Relaxed structures: Nb2V3Al

In Nb2V3Al, a fraction x of the V atoms was replaced by Ta. Every composition used one cell of 6 atoms with 3 of these sites, and the atoms and the lattice relaxed.

Nb2V3Al (R-3m), relaxed in PBEsol (GPAW):
{"group": "R-3m", "cell": {"a": 4.877, "c": 13.041}, "sites": [["Al", "3a", 0, 0, 0], ["Nb", "6c", 0, 0, 0.3745], ["V", "9d", 0, 0.5, 0.5]]}

Nb2V3Al (R-3m), relaxed in mBEEF (VASP):
{"group": "R-3m", "cell": {"a": 4.885, "c": 13.096}, "sites": [["Al", "3a", 0, 0, 0], ["Nb", "6c", 0, 0, 0.3744], ["V", "9d", 0, 0.5, 0.5]]}

Nb2TaV2Al (C2/m), relaxed in PBEsol (GPAW):
{"group": "C2/m", "cell": {"a": 8.807, "b": 4.908, "c": 5.363, "beta": 124.84}, "sites": [["Al", "2a", 0, 0, 0], ["Nb", "4i", 0.1276, 0.5, 0.8805], ["Ta", "2c", 0, 0, 0.5], ["V", "4f", 0.25, 0.25, 0.5]]}

Nb2TaV2Al (C2/m), relaxed in mBEEF (VASP):
{"group": "C2/m", "cell": {"a": 8.733, "b": 4.917, "c": 5.357, "beta": 124.36}, "sites": [["Al", "2a", 0, 0, 0], ["Nb", "4i", 0.1273, 0.5, 0.8802], ["Ta", "2c", 0, 0, 0.5], ["V", "4f", 0.25, 0.25, 0.5]]}

Nb2Ta2VAl (C2/m), relaxed in PBEsol (GPAW):
{"group": "C2/m", "cell": {"a": 8.607, "b": 5.273, "c": 5.218, "beta": 121.63}, "sites": [["Al", "2a", 0, 0, 0], ["Nb", "4i", 0.1248, 0.5, 0.8822], ["Ta", "4f", 0.25, 0.25, 0.5], ["V", "2c", 0, 0, 0.5]]}

Nb2Ta2VAl (C2/m), relaxed in mBEEF (VASP):
{"group": "C2/m", "cell": {"a": 8.608, "b": 5.214, "c": 5.243, "beta": 121.71}, "sites": [["Al", "2a", 0, 0, 0], ["Nb", "4i", 0.1252, 0.5, 0.8821], ["Ta", "4f", 0.25, 0.25, 0.5], ["V", "2c", 0, 0, 0.5]]}

Nb2Ta3Al (R-3m), relaxed in PBEsol (GPAW):
{"group": "R-3m", "cell": {"a": 5.254, "c": 13.39}, "sites": [["Al", "3a", 0, 0, 0], ["Nb", "6c", 0, 0, 0.3726], ["Ta", "9d", 0, 0.5, 0.5]]}

Nb2Ta3Al (R-3m), relaxed in mBEEF (VASP):
{"group": "R-3m", "cell": {"a": 5.205, "c": 13.463}, "sites": [["Al", "3a", 0, 0, 0], ["Nb", "6c", 0, 0, 0.3724], ["Ta", "9d", 0, 0.5, 0.5]]}
